Relaxed structures: Sr2Ir2Si

Films of Sr2Ir2Si were cut with (010) or (100) faces. Each has the bulk's composition, and bare surfaces. Indices refer to the conventional cell of the ordered crystal (C2/c). The in-plane lattice was held at the bulk's, and all atoms relaxed.

Sr2Ir2Si (C2/c), relaxed in PBEsol (Quantum ESPRESSO):
{"group": "C2/c", "cell": {"a": 9.775, "b": 6.119, "c": 7.39, "beta": 100.23}, "sites": [["Ir", "8f", 0.1311, 0.3599, 0.5099], ["Si", "4e", 0, 0.4424, 0.75], ["Sr", "8f", 0.1465, 0.1289, 0.136]]}

The (010) surface of Sr2Ir2Si (C2/c), 9.2 Å film, relaxed in r2SCAN (VASP):
30
Lattice="7.4412 0.0042 0 -1.7289 9.7081 0 0 0 20.8576" pbc="T T F"
Sr 2.262 2.811 6.074
Sr -0.27 6.899 6.074
Ir -0.098 1.041 6.717
Ir 2.09 8.669 6.717
Si 1.86 0.001 7.299
Si 5.581 0.003 7.817
Sr 5.966 3.482 7.938
Sr 3.466 6.232 7.938
Ir 3.595 1.385 8.291
Ir 5.838 8.329 8.291
Ir 3.017 3.661 9.468
Ir -1.025 6.049 9.468
Sr 0.763 1.523 9.689
Sr 1.229 8.187 9.689
Si 0.996 4.855 10.185
Si 4.716 4.857 10.673
Sr 4.484 1.525 11.169
Sr 4.949 8.19 11.169
Ir 6.738 3.663 11.39
Ir 2.695 6.052 11.39
Ir -0.126 1.383 12.566
Ir 2.117 8.327 12.566
Sr 2.246 3.48 12.919
Sr -0.254 6.23 12.919
Si 1.86 0.001 13.04
Si 5.581 0.003 13.558
Ir 3.622 1.043 14.141
Ir 5.811 8.672 14.141
Sr 5.983 2.813 14.783
Sr 3.45 6.902 14.783

The (010) surface of Sr2Ir2Si (C2/c), 9.2 Å film, relaxed in PBEsol (Quantum ESPRESSO):
30
Lattice="7.3899 -0.0052 0 -1.7293 9.6211 0 0 0 20.8576" pbc="T T F"
Sr 2.206 2.859 6.202
Sr -0.24 6.759 6.202
Ir -0.093 1.088 6.778
Ir 2.059 8.53 6.778
Si 1.847 -0.001 7.3
Si 5.542 -0.004 7.829
Sr 5.899 3.437 7.996
Sr 3.457 6.176 7.996
Ir 3.57 1.361 8.301
Ir 5.786 8.252 8.301
Ir 2.99 3.618 9.477
Ir -1.024 6 9.477
Sr 0.765 1.494 9.699
Sr 1.201 8.124 9.699
Si 0.983 4.809 10.16
Si 4.678 4.807 10.697
Sr 4.46 1.492 11.159
Sr 4.896 8.122 11.159
Ir 6.684 3.616 11.381
Ir 2.671 5.997 11.381
Ir -0.125 1.363 12.557
Ir 2.091 8.255 12.557
Sr 2.204 3.44 12.862
Sr -0.238 6.178 12.862
Si 1.847 -0.001 13.029
Si 5.542 -0.004 13.558
Ir 3.602 1.085 14.079
Ir 5.754 8.528 14.079
Sr 5.901 2.857 14.656
Sr 3.455 6.756 14.656

The (100) surface of Sr2Ir2Si (C2/c), 9.6 Å film, relaxed in r2SCAN (VASP):
20
Lattice="7.4412 0 0 0 6.1886 0 0 0 20.6268" pbc="T T F"
Sr 1.441 1.859 5.968
Sr 5.162 4.33 5.968
Ir 4.594 0.896 6.87
Ir 0.873 5.293 6.87
Si 6.57 0.263 7.976
Si 2.849 5.925 7.976
Sr 3.742 2.5 9.138
Sr 0.022 3.689 9.138
Ir 1.099 0.825 9.23
Ir 4.819 5.363 9.23
Ir 1.503 2.269 11.397
Ir 5.224 3.92 11.397
Sr 6.301 0.595 11.489
Sr 2.58 5.594 11.489
Si 3.473 2.831 12.651
Si 7.194 3.358 12.651
Ir 5.449 2.198 13.757
Ir 1.728 3.99 13.757
Sr 1.161 1.235 14.659
Sr 4.881 4.953 14.659

The (100) surface of Sr2Ir2Si (C2/c), 9.6 Å film, relaxed in PBEsol (Quantum ESPRESSO):
20
Lattice="7.3899 0 0 0 6.1186 0 0 0 20.6268" pbc="T T F"
Sr 1.428 1.869 6.055
Sr 5.123 4.249 6.055
Ir 4.528 0.886 6.876
Ir 0.833 5.232 6.876
Si 6.5 0.283 7.982
Si 2.805 5.835 7.982
Ir 1.077 0.821 9.233
Sr 3.73 2.437 9.169
Sr 0.035 3.682 9.169
Ir 4.772 5.298 9.233
Ir 1.506 2.239 11.393
Ir 5.201 3.88 11.393
Sr 6.243 0.623 11.458
Sr 2.548 5.496 11.458
Si 3.474 2.776 12.645
Si 7.168 3.343 12.645
Ir 5.445 2.173 13.751
Ir 1.75 3.946 13.751
Sr 1.156 1.19 14.572
Sr 4.851 4.929 14.572
